Relaxed structures: GeC

In a sheet of GeC, a fraction x of the Ge atoms was replaced by Sn. Every composition used one cell of 8 atoms with 4 of these sites, and the atoms and the in-plane lattice relaxed.

A sheet of GeC, relaxed in PBE+D3(BJ) (VASP):
8
Lattice="6.5135 0 0 -3.2568 5.6409 0 0 0 13" pbc="T T F"
Ge 0 0 6.5
Ge 3.257 0 6.5
C 1.628 0.94 6.5
C 4.885 0.94 6.5
Ge -1.628 2.82 6.5
Ge 1.628 2.82 6.5
C 0 3.761 6.5
C 3.257 3.761 6.5

A sheet of SnGe3C4, relaxed in PBE+D3(BJ) (VASP):
8
Lattice="6.6838 0 0 -3.3419 5.7883 0 0 0 13" pbc="T T F"
Sn 0 0 6.5
Ge 3.342 0.002 6.5
C 1.759 1.016 6.5
C 4.924 1.016 6.5
Ge 1.673 2.893 6.5
Ge 5.011 2.893 6.5
C 3.342 3.757 6.5
C 0 3.859 6.5

A sheet of SnGeC2, relaxed in PBE+D3(BJ) (VASP):
8
Lattice="6.8671 0.0243 0 -3.4125 5.9106 0 0 0 13" pbc="T T F"
Sn 0.007 0.004 6.5
Ge 3.436 0.013 6.5
C 5.057 0.949 6.5
C 1.809 1.044 6.5
Sn -1.699 2.959 6.5
Ge 1.729 2.969 6.5
C 3.35 3.905 6.5
C 0.103 4 6.5

A sheet of Sn3GeC4, relaxed in PBE+D3(BJ) (VASP):
8
Lattice="7.0229 0 0 -3.5115 6.082 0 0 0 13" pbc="T T F"
C 5.267 1.014 6.5
C 1.756 1.125 6.5
Sn -1.756 3.047 6.5
Ge 1.756 3.041 6.5
C 0.097 3.999 6.5
C 3.415 3.999 6.5
Sn -3.506 6.079 6.5
Sn -0.005 6.079 6.5

A sheet of SnC, relaxed in PBE+D3(BJ) (VASP):
8
Lattice="7.1936 0 0 -3.5968 6.2298 0 0 0 13" pbc="T T F"
Sn 0 0 6.5
Sn 3.597 0 6.5
C 1.798 1.038 6.5
C 5.395 1.038 6.5
Sn -1.798 3.115 6.5
Sn 1.798 3.115 6.5
C 0 4.153 6.5
C 3.597 4.153 6.5
